Crystal record: LaHfNO2 (Imma)

This crystal was built from LaTiNO2 (Pmma) by replacing Ti by Hf, then relaxing it anew from a structure of space group Imma.

We optimised the atoms and lattice with plane-wave r2SCAN in our DFT code, keeping the symmetry. For comparison we relaxed it with PBEsol (our DFT code) and the machine-learned potential SevenNet-l3i5.

Computing times, on virtual CPUs of a shared Intel Xeon (Granite Rapids) server
Method | k-points | One run
r2SCAN (our DFT code) | 6×6×6 | 2.2 min on 1 CPU
r2SCAN (VASP) | 6×6×6 | not given
PBEsol (our DFT code) | 6×6×6 | 63 s on 1 CPU
SCAN (VASP) | 6×6×6 | not given
SevenNet-l3i5 | n/a | under 1 s on 1 CPU
One run is the wall time to compute the 10-atom cell from scratch, at fixed geometry with those k-points, plus any analysis of its bands, orbitals and charges, which differs between methods.

A machine-learned potential finds that this structure, once disturbed, distorts and gains at least 39 meV per atom.

Property | Method and value
Band gap (eV) | r2SCAN gives 2.66, PBEsol gives 2.16
Formation energy (eV/atom) | r2SCAN gives −3.061, PBEsol gives −2.845, SevenNet-l3i5 gives −2.829
Volume per atom (Å³) | r2SCAN gives 13.89, PBEsol gives 13.65, SevenNet-l3i5 gives 14.02
Harmonic-mean hole mass (m_e) | r2SCAN gives 0.53
Highest TO phonon at Γ (cm⁻¹) | PBEsol gives 795, SevenNet-l3i5 gives 777

In r2SCAN the gap is direct; the valence edge is mainly N p; the conduction edge is mainly Hf d and La d.

At 0 K, PBEsol finds it unstable, with imaginary vibration at the zone centre (down to 87i cm⁻¹). In r2SCAN another structure, of space group I212121, lies 47 meV/atom lower.

Orthorhombic, Imma (No. 74), with a = 5.747 Å, b = 8.348 Å, c = 5.792 Å
N 4e (0, 1/4, 0.403)
O 8g (1/4, 0.052, 3/4)
Hf 4b (0, 0, 1/2)
La 4e (0, 3/4, 0.001)

Hf has 2 N at 2.16 and 4 O at 2.08 Å.